Relaxed structures: Fe4SeTe3

In Fe4SeTe3, every Fe atom was replaced by Cr or Mn. Each began in the structure of Fe4SeTe3, and the atoms and the lattice relaxed within its symmetry.

Fe4SeTe3 (P4mm), spin-polarized, relaxed in PBE+D3(BJ) (VASP):
{"group": "P4mm", "cell": {"a": 3.576, "c": 12.264}, "sites": [["Fe", "2c", 0, 0.5, 0.5052], ["Fe", "2c", 0, 0.5, 0.9898], ["Se", "1a", 0, 0, 0.8601], ["Te", "1a", 0, 0, 0.3549], ["Te", "1b", 0.5, 0.5, 0.1394], ["Te", "1b", 0.5, 0.5, 0.6556]]}

Cr4SeTe3 (P4mm), spin-polarized, relaxed in PBE+D3(BJ) (VASP):
{"group": "P4mm", "cell": {"a": 3.567, "c": 12.779}, "sites": [["Cr", "2c", 0, 0.5, 0.5055], ["Cr", "2c", 0, 0.5, 0.9898], ["Se", "1a", 0, 0, 0.8613], ["Te", "1a", 0, 0, 0.3579], ["Te", "1b", 0.5, 0.5, 0.1368], ["Te", "1b", 0.5, 0.5, 0.6534]]}

Mn4SeTe3 (P4mm), held on the lattice of Fe4SeTe3, spin-polarized, relaxed in PBE+D3(BJ) (VASP):
{"group": "P4mm", "cell": {"a": 3.576, "c": 12.263}, "sites": [["Mn", "2c", 0, 0.5, 0.5048], ["Mn", "2c", 0, 0.5, 0.9901], ["Se", "1a", 0, 0, 0.8628], ["Te", "1a", 0, 0, 0.3565], ["Te", "1b", 0.5, 0.5, 0.1378], ["Te", "1b", 0.5, 0.5, 0.6532]]}
